Na4Eu2SnP4 (Cc)

The starting structure is Materials Project mp-1221199.

Method
VASP relaxed the atoms and the lattice in PBE+U, with PBE PAW potentials (Na_pv, P, Sn_d, Eu), a 520 eV cutoff, Gaussian smearing of 0.1 eV, U = 6 eV on Eu f and 3×3×4 k-points along the computed cell's own vectors. The spins are collinear and spin–orbit coupling is left out, so no moment has an orbital part. An atom's moment is the part within a sphere round it, so the atoms' moments needn't add up to the cell's. In a test, a search of spin orders like the one below ended with antiparallel spins for three in four known antiferromagnets, and with parallel ones for seven in eight ferromagnets.

Computing times, on virtual CPUs of a shared Intel Xeon server
Method | k-points | Work | Runs | Total CPU time
PBE+U (VASP) | 3×3×4 | 1 cell of 22 atoms, relaxed | 4 | 35 h
A total includes any relaxation, mostly from another method's geometry, and further runs for band edges, spin states, other properties or references, whose cells and meshes can differ.

The PBE+U formation energy is against the pure elements, each relaxed by the same method, and has no fitted corrections. In a test on known compounds, such values lay typically 0.05 eV per atom from measured enthalpies, and over 0.18 in one case of ten. It doesn't show whether the crystal is stable against other compounds.

Results
Net spin moment of the 22-atom cell: PBE+U gives 28.00 μB
Formation energy: PBE+U gives −0.628 eV/atom
Volume: PBE+U gives 26.33 Å³ per atom

In PBE+U the state given has parallel spins, and a gap at the computed k-points. Its spins started with sizes of 7 μB on Eu. The crystal was first relaxed from a start with parallel spins, and two other patterns of signs were then tried at that geometry. The first state is the one given. The nearest other had antiparallel spins that don't cancel, with a net moment of 14.00 μB for this cell, and lay within 1 meV per atom of Eu of it, above or below. So small a difference leaves the true order open. The relaxation kept the symmetry of the atoms and their starting spins. Any distortions of under 0.02 Å were then averaged out.

Structure
The crystal is monoclinic (Cc). Its 22-atom cell in fractional coordinates:
a, b, c = 9.563, 9.563, 7.322 Å; α, β, γ = 90.78°, 90.78°, 120.06°
Na 0.9294 0.4672 0.6214
Na 0.4672 0.9294 0.1214
Na 0.7202 0.8645 0.816
Na 0.1369 0.2915 0.7701
Na 0.1393 0.8492 0.7875
Na 0.2915 0.1369 0.2701
Na 0.8645 0.7202 0.316
Na 0.8492 0.1393 0.2875
P 0.3735 0.1926 0.8764
P 0.8122 0.6248 0.9126
P 0.8176 0.1942 0.8949
P 0.6248 0.8122 0.4126
P 0.1926 0.3735 0.3764
P 0.1942 0.8176 0.3949
P 0.3376 0.6596 0.8527
P 0.6596 0.3376 0.3527
Sn 0.3244 0.6606 0.5031
Sn 0.6606 0.3244 0.0031
Eu 0.5312 0.0547 0.6157
Eu 0.5342 0.4822 0.6258
Eu 0.0547 0.5312 0.1157
Eu 0.4822 0.5342 0.1258

Spin moments in μB, in the same order of atoms:
PBE+U: 0.00 0.00 0.00 0.00 0.00 0.00 0.00 0.00 −0.03 −0.03 −0.02 −0.03 −0.03 −0.02 −0.03 −0.03 0.00 0.00 6.73 6.74 6.73 6.74